Ta2TiMoP4 (Pmm2)

Ta2TiMoP4 was modelled from Ta2NbMoP4 (Pmm2; itself made from MoP by substitution) by replacing Nb by Ti.

Structure relaxed by r2SCAN in our DFT code. Relaxed separately: PBEsol (our DFT code) and the machine-learned potential MACE-MPA-0.

Computing times, on virtual CPUs of a shared Intel Xeon server
Method | k-points | One run
r2SCAN (our DFT code) | 11×5×6 | 2 min on 1 CPU
PBEsol (our DFT code) | 11×5×6 | 93 s on 1 CPU
rMS-RPBEl (VASP) | 11×5×6 | not given
SCAN (GPAW) | 11×5×6 | not given
HSE06 (our DFT code) | 9×4×5 | 3.3 min on 2 CPUs
MACE-MPA-0 | n/a | under 1 s on 1 CPU
One run is the wall time to compute the 8-atom cell from scratch, at fixed geometry with those k-points, plus any analysis of its bands, orbitals and charges, which differs between methods.

The formation energy's elemental references include orthorhombic P. The density of states is a broadened average over interpolated bands, and can be 20% or more from the value at the Fermi level itself.

The crystal is orthorhombic, Pmm2 (No. 25), with a = 3.267 Å, b = 6.559 Å, c = 5.722 Å. Its sites are P 1c (1/2, 0, 0.831), 2h (1/2, 0.248, 0.338), 1d (1/2, 1/2, 0.824); Ti 1a (0, 0, 0.502); Mo 1b (0, 1/2, 0.495); Ta 2g (0, 0.252, 0.002).

Property | r2SCAN | PBEsol | MACE-MPA-0
Formation energy (eV/atom) | −0.976 | −0.998 | −0.859
Volume per atom (Å³) | 15.33 | 14.96 | 14.94
Bulk modulus (GPa) | n/a | 201 | 179
Density of states at E_F (states/eV per atom) | 0.22 | 0.22 | n/a
Shear modulus (GPa) | n/a | 126 | 109
Debye temperature from elasticity (K) | n/a | 508 | 474
Highest phonon at Γ (cm⁻¹) | n/a | 399 | 268

It has no band gap in r2SCAN, and the states at the Fermi level are mainly Ta d, Ti d and Mo d. It has none in HSE06 either.

At 0 K, r2SCAN finds no imaginary vibration in a supercell of 128 atoms.